Relaxed structures: In3AlN4

In In3AlN4, every N atom was replaced by P, As or Sb. Each began in the structure of In3AlN4, and the atoms and the lattice relaxed within its symmetry.

In3AlP4 (R3m), relaxed in PBE (Quantum ESPRESSO):
{"group": "R3m", "cell": {"a": 4.128, "c": 40.506}, "sites": [["Al", "3a", 0, 0, 0.5001], ["In", "3a", 0, 0, 0], ["In", "3a", 0, 0, 0.2477], ["In", "3a", 0, 0, 0.7526], ["P", "3a", 0, 0, 0.0635], ["P", "3a", 0, 0, 0.311], ["P", "3a", 0, 0, 0.5587], ["P", "3a", 0, 0, 0.8165]]}

In3AlAs4 (R3m), relaxed in PBE (Quantum ESPRESSO):
{"group": "R3m", "cell": {"a": 4.293, "c": 42.103}, "sites": [["Al", "3a", 0, 0, 0.5], ["As", "3a", 0, 0, 0.0634], ["As", "3a", 0, 0, 0.3111], ["As", "3a", 0, 0, 0.5588], ["As", "3a", 0, 0, 0.8163], ["In", "3a", 0, 0, 0], ["In", "3a", 0, 0, 0.2478], ["In", "3a", 0, 0, 0.7525]]}

In3AlSb4 (R3m), relaxed in PBE (Quantum ESPRESSO):
{"group": "R3m", "cell": {"a": 4.615, "c": 45.187}, "sites": [["Al", "3a", 0, 0, 0.5001], ["In", "3a", 0, 0, 0.248], ["In", "3a", 0, 0, 0.7518], ["In", "3a", 0, 0, 0], ["Sb", "3a", 0, 0, 0.1844], ["Sb", "3a", 0, 0, 0.4405], ["Sb", "3a", 0, 0, 0.6886], ["Sb", "3a", 0, 0, 0.9367]]}
